Trigonal Cd4SnS4Te from first principles

Cd4SnS4Te was built from Pb4SnS4Te (R3m) by replacing Pb by Cd.

How was it computed?
PBEsol: plane-wave DFT (VASP), gave the structure
MACE-MPA-0: machine-learned potential, relaxed for itself

Computing times, on virtual CPUs of a shared Intel Xeon server
Method | k-points | One run
PBEsol (VASP) | 9×9×9 | 3 min on 6 CPUs
MACE-MPA-0 | n/a | under 1 s on 1 CPU
One run is the wall time to compute the 10-atom cell from scratch, at fixed geometry with those k-points, plus any analysis of its bands, orbitals and charges, which differs between methods.

A machine-learned potential finds that this structure, once disturbed, distorts and gains at least 23 meV per atom. In a related crystal, the density of states at E_F still moved on a denser k-mesh. The formation energy's elemental references include the S8 molecule. The density of states is a broadened average over interpolated bands, and can be 20% or more from the value at the Fermi level itself.

Where are the atoms?
data_Cd4SnS4Te
_symmetry_space_group_name_H-M 'R3m'
_symmetry_Int_Tables_number 160
_cell_length_a 3.948
_cell_length_b 3.948
_cell_length_c 48.485
_cell_angle_alpha 90
_cell_angle_beta 90
_cell_angle_gamma 120
loop_
_atom_site_label
_atom_site_fract_x
_atom_site_fract_y
_atom_site_fract_z
S1 0 0 0.2953
S2 0 0 0.8989
S3 0 0 0.5026
S4 0 0 0.1071
Sn1 0 0 0.4056
Te1 0 0 0.6979
Cd1 0 0 0.9913
Cd2 0 0 0.5957
Cd3 0 0 0.2005
Cd4 0 0 0.8051

What does the calculation predict?
Property | PBEsol | MACE-MPA-0
Formation energy (eV/atom) | −0.449 | −0.433
Volume per atom (Å³) | 21.81 | 23.05
Bulk modulus (GPa) | n/a | 58
Density of states at E_F (states/eV per atom) | 0.14 | n/a

It has no band gap in PBEsol, and the states at the Fermi level are mainly S p, Te p and Cd s.

What is known of its stability?
At 0 K, MACE-MPA-0 finds no imaginary vibration in a supercell of 40 atoms.